Relaxed structures: MgScZr

In MgScZr, every Zr atom was replaced by Ti, Hf or Ta. Each began in the structure of MgScZr, and the atoms and the lattice relaxed within its symmetry.

MgScZr (I4mm), relaxed in LDA+SOC (VASP):
{"group": "I4mm", "cell": {"a": 3.16, "c": 13.062}, "sites": [["Mg", "2a", 0, 0, 0.6728], ["Sc", "2a", 0, 0, 0.0003], ["Zr", "2a", 0, 0, 0.342]]}

MgScZr (I4mm), relaxed in LAK (VASP):
{"group": "I4mm", "cell": {"a": 3.313, "c": 13.211}, "sites": [["Mg", "2a", 0, 0, 0.6726], ["Sc", "2a", 0, 0, 0.0017], ["Zr", "2a", 0, 0, 0.3408]]}

MgScZr (I4mm), relaxed in HSEsol (our DFT code):
{"group": "I4mm", "cell": {"a": 3.226, "c": 13.262}, "sites": [["Mg", "2a", 0, 0, 0.6736], ["Sc", "2a", 0, 0, 0.9986], ["Zr", "2a", 0, 0, 0.3428]]}

MgScTi (I4mm), relaxed in PBEsol (our DFT code):
{"group": "I4mm", "cell": {"a": 3.089, "c": 12.906}, "sites": [["Mg", "2a", 0, 0, 0.679], ["Sc", "2a", 0, 0, 0.9936], ["Ti", "2a", 0, 0, 0.3425]]}

MgScTi (I4mm), relaxed in LDA+SOC (VASP):
{"group": "I4mm", "cell": {"a": 3.044, "c": 12.739}, "sites": [["Mg", "2a", 0, 0, 0.679], ["Sc", "2a", 0, 0, 0.9937], ["Ti", "2a", 0, 0, 0.3424]]}

MgScTi (I4mm), relaxed in LAK (VASP):
{"group": "I4mm", "cell": {"a": 3.167, "c": 12.969}, "sites": [["Mg", "2a", 0, 0, 0.6788], ["Sc", "2a", 0, 0, 0.9959], ["Ti", "2a", 0, 0, 0.3404]]}

MgScTi (I4mm), relaxed in HSE06 (our DFT code):
{"group": "I4mm", "cell": {"a": 3.117, "c": 13.107}, "sites": [["Mg", "2a", 0, 0, 0.6792], ["Sc", "2a", 0, 0, 0.9925], ["Ti", "2a", 0, 0, 0.3434]]}

MgScTi (I4mm), relaxed in HSEsol (our DFT code):
{"group": "I4mm", "cell": {"a": 3.089, "c": 13.011}, "sites": [["Mg", "2a", 0, 0, 0.6792], ["Sc", "2a", 0, 0, 0.9925], ["Ti", "2a", 0, 0, 0.3435]]}

MgScHf (I4mm), relaxed in LDA+SOC (VASP):
{"group": "I4mm", "cell": {"a": 3.135, "c": 13.019}, "sites": [["Hf", "2a", 0, 0, 0.3425], ["Mg", "2a", 0, 0, 0.6741], ["Sc", "2a", 0, 0, 0.9985]]}

MgScHf (I4mm), relaxed in LAK (VASP):
{"group": "I4mm", "cell": {"a": 3.268, "c": 13.201}, "sites": [["Hf", "2a", 0, 0, 0.3407], ["Mg", "2a", 0, 0, 0.6737], ["Sc", "2a", 0, 0, 0.0007]]}

MgScHf (I4mm), relaxed in HSE06 (our DFT code):
{"group": "I4mm", "cell": {"a": 3.223, "c": 13.404}, "sites": [["Hf", "2a", 0, 0, 0.3433], ["Mg", "2a", 0, 0, 0.6742], ["Sc", "2a", 0, 0, 0.9976]]}

MgScHf (I4mm), relaxed in HSEsol (our DFT code):
{"group": "I4mm", "cell": {"a": 3.193, "c": 13.31}, "sites": [["Hf", "2a", 0, 0, 0.3433], ["Mg", "2a", 0, 0, 0.6743], ["Sc", "2a", 0, 0, 0.9975]]}

MgScTa (I4mm), relaxed in LDA+SOC (VASP):
{"group": "I4mm", "cell": {"a": 2.878, "c": 14.232}, "sites": [["Mg", "2a", 0, 0, 0.6783], ["Sc", "2a", 0, 0, 0.9936], ["Ta", "2a", 0, 0, 0.3432]]}

MgScTa (I4mm), relaxed in LAK (VASP):
{"group": "I4mm", "cell": {"a": 2.965, "c": 14.681}, "sites": [["Mg", "2a", 0, 0, 0.6779], ["Sc", "2a", 0, 0, 0.9943], ["Ta", "2a", 0, 0, 0.343]]}

MgScTa (I4mm), relaxed in HSEsol (our DFT code):
{"group": "I4mm", "cell": {"a": 2.914, "c": 14.522}, "sites": [["Mg", "2a", 0, 0, 0.6782], ["Sc", "2a", 0, 0, 0.9923], ["Ta", "2a", 0, 0, 0.3446]]}

MgScTa (I4mm), held on the lattice of MgScZr, relaxed in LDA+SOC (VASP):
{"group": "I4mm", "cell": {"a": 3.16, "c": 13.062}, "sites": [["Mg", "2a", 0, 0, 0.682], ["Sc", "2a", 0, 0, 0.9915], ["Ta", "2a", 0, 0, 0.3417]]}

MgScTa (I4mm), held on the lattice of MgScZr, relaxed in LAK (VASP):
{"group": "I4mm", "cell": {"a": 3.313, "c": 13.21}, "sites": [["Mg", "2a", 0, 0, 0.6829], ["Sc", "2a", 0, 0, 0.9931], ["Ta", "2a", 0, 0, 0.3391]]}

MgScTa (I4mm), held on the lattice of MgScZr, relaxed in HSE06 (our DFT code):
{"group": "I4mm", "cell": {"a": 3.255, "c": 13.348}, "sites": [["Mg", "2a", 0, 0, 0.6847], ["Sc", "2a", 0, 0, 0.9898], ["Ta", "2a", 0, 0, 0.3406]]}

MgScTa (I4mm), held on the lattice of MgScZr, relaxed in HSEsol (our DFT code):
{"group": "I4mm", "cell": {"a": 3.225, "c": 13.263}, "sites": [["Mg", "2a", 0, 0, 0.6843], ["Sc", "2a", 0, 0, 0.9899], ["Ta", "2a", 0, 0, 0.3409]]}
